Relaxed structures: NaHg11S12

A second Na atom was put on Hg sites at different distances from the first, in Na-doped HgS. All runs used one cell of 24 atoms, in which the atoms and the lattice relaxed.

NaHg11S12 (C2), relaxed in r2SCAN+rVV10:
{"group": "C2", "cell": {"a": 14.13, "b": 8.168, "c": 9.629, "beta": 92.05}, "sites": [["Hg", "2a", 0, 0.3526, 0], ["Hg", "4c", 0.0752, 0.5843, 0.6729], ["Hg", "4c", 0.0778, 0.0737, 0.6605], ["Hg", "4c", 0.1787, 0.3212, 0.3243], ["Hg", "4c", 0.1804, 0.8196, 0.3315], ["Hg", "4c", 0.2474, 0.0956, 0.9938], ["Na", "2a", 0, 0.8481, 0], ["S", "2b", 0, 0.2563, 0.5], ["S", "2b", 0, 0.7575, 0.5], ["S", "4c", 0.1219, 0.1182, 0.1579], ["S", "4c", 0.1228, 0.6274, 0.1623], ["S", "4c", 0.125, 0.3786, 0.8386], ["S", "4c", 0.1399, 0.8748, 0.8173], ["S", "4c", 0.2407, 0.4993, 0.5075]]}

NaHg11S12 (C2), relaxed in rVV10:
{"group": "C2", "cell": {"a": 14.401, "b": 8.337, "c": 9.779, "beta": 91.83}, "sites": [["Hg", "2a", 0, 0.3525, 0], ["Hg", "4c", 0.0747, 0.5832, 0.6723], ["Hg", "4c", 0.0763, 0.0731, 0.6621], ["Hg", "4c", 0.1792, 0.3213, 0.3257], ["Hg", "4c", 0.1798, 0.8208, 0.3313], ["Hg", "4c", 0.2472, 0.097, 0.9939], ["Na", "2a", 0, 0.8401, 0], ["S", "2b", 0, 0.2557, 0.5], ["S", "2b", 0, 0.7574, 0.5], ["S", "4c", 0.1216, 0.1195, 0.159], ["S", "4c", 0.1226, 0.6278, 0.1626], ["S", "4c", 0.1254, 0.3786, 0.8382], ["S", "4c", 0.1385, 0.8755, 0.8193], ["S", "4c", 0.2416, 0.5004, 0.5074]]}

NaHg5S6 (P1), close pair, relaxed in r2SCAN+rVV10:
24
Lattice="4.0355 -7.0094 -0.0039 4.2334 7.1206 -0.1192 -0.1466 -0.0698 9.465" pbc="T T T"
S 6.016 0.53 1.312
S 4.111 -3.292 1.496
S 1.925 0.056 1.463
S 4.098 3.727 1.453
Hg 3.268 -5.768 3.099
Hg 3.413 1.011 3.067
Hg 1.356 -2.462 3.17
Hg 5.565 -2.501 3.21
S 4.857 -5.082 4.712
S 7.169 -1.607 4.73
S 4.965 1.847 4.676
S 2.941 -1.691 4.757
Hg 5.2 0.046 6.241
Hg 3.251 -3.636 6.275
Hg 3.268 3.532 6.287
Na 1.215 -0.168 6.422
S 5.057 -1.751 7.814
S 2.961 1.688 7.829
S 3.066 -5.554 7.876
S 5.511 4.487 7.868
Na 3.488 5.92 9.236
Hg 5.392 -4.523 9.414
Hg 3.343 -1.066 9.391
Hg 5.541 2.486 9.35

NaHg5S6 (P1), close pair, relaxed in rVV10:
24
Lattice="4.0918 -7.1105 -0.0139 4.3094 7.2329 -0.1063 -0.1435 -0.0544 9.6303" pbc="T T T"
S 6.122 0.502 1.358
S 4.148 -3.352 1.521
S 1.956 0.068 1.504
S 4.139 3.806 1.507
Hg 3.478 1.054 3.128
Hg 3.335 -5.89 3.154
Hg 1.364 -2.469 3.223
Hg 5.653 -2.507 3.229
S 4.946 -5.157 4.79
S 2.992 -1.694 4.837
S 7.269 -1.591 4.797
S 5.06 1.909 4.764
Hg 3.28 -3.672 6.384
Hg 5.315 0.066 6.353
Hg 3.335 3.616 6.401
Na 1.29 -0.132 6.545
S 3.132 -5.64 7.986
S 5.149 -1.769 7.954
S 3.033 1.73 7.975
S 5.596 4.609 8.009
Na 3.52 5.998 9.406
Hg 5.62 2.531 9.521
Hg 5.464 -4.586 9.57
Hg 3.395 -1.067 9.558

NaHg5S6 (P1), far pair, relaxed in r2SCAN+rVV10:
24
Lattice="4.0039 -6.9368 0.0036 4.0693 6.9719 -0.1436 -0.1594 -0.0843 9.7336" pbc="T T T"
Hg 3.45 5.81 -0.015
S 3.926 -3.386 1.419
S 1.933 0.036 1.533
S 5.938 0.026 1.476
S 3.829 3.483 1.76
Hg 3.366 -5.909 3.153
Hg 5.423 -2.504 3.175
Hg 3.312 1.154 3.174
Hg 5.397 4.511 3.197
S 5.039 -5.063 4.589
S 4.968 1.79 4.814
S 2.972 -1.681 4.875
S 6.934 -1.647 4.932
Hg 3.211 -3.568 6.364
Na 1.114 -0.067 6.52
Hg 5.264 0.038 6.473
Hg 3.133 3.452 6.475
S 3.109 -5.427 7.855
S 4.898 -1.776 8.042
S 2.933 1.629 8.041
S 4.951 4.883 8.228
Hg 5.258 -4.568 9.608
Hg 3.143 -1.184 9.61
Na 5.311 2.355 9.562

NaHg5S6 (P1), far pair, relaxed in rVV10:
24
Lattice="4.0813 -7.0712 0.0045 4.1537 7.1103 -0.1293 -0.1418 -0.0752 9.8786" pbc="T T T"
Hg 3.533 5.946 -0.015
S 4.002 -3.451 1.461
S 6.066 0.048 1.504
S 1.973 0.035 1.569
S 3.929 3.55 1.781
Hg 3.438 -6.023 3.211
Hg 5.539 -2.55 3.232
Hg 3.397 1.161 3.23
Hg 5.516 4.604 3.251
S 1.062 1.898 4.676
S 5.083 1.833 4.891
S 3.024 -1.704 4.958
S 7.086 -1.669 5.003
Hg 3.264 -3.63 6.474
Na 1.159 -0.044 6.645
Hg 5.365 0.041 6.572
Hg 3.212 3.531 6.578
S 3.181 -5.527 7.988
S 5.018 -1.809 8.171
S 3.012 1.668 8.169
S 5.075 4.993 8.35
Na 5.421 2.417 9.693
Hg 5.379 -4.643 9.763
Hg 3.242 -1.182 9.768

HgS (C2), relaxed in r2SCAN+rVV10:
{"group": "C2", "cell": {"a": 14.419, "b": 8.318, "c": 9.534, "beta": 90.01}, "sites": [["Hg", "2a", 0, 0.1382, 0], ["Hg", "2a", 0, 0.6387, 0], ["Hg", "4c", 0.0691, 0.9304, 0.3331], ["Hg", "4c", 0.0692, 0.431, 0.3335], ["Hg", "4c", 0.1807, 0.6809, 0.6664], ["Hg", "4c", 0.181, 0.1806, 0.667], ["Hg", "4c", 0.25, 0.8885, 0.9999], ["S", "2b", 0, 0.2538, 0.5], ["S", "2b", 0, 0.7535, 0.5], ["S", "4c", 0.1229, 0.6236, 0.1669], ["S", "4c", 0.1231, 0.1228, 0.1666], ["S", "4c", 0.127, 0.373, 0.8334], ["S", "4c", 0.127, 0.8735, 0.833], ["S", "4c", 0.2496, 0.5037, 0.4997]]}
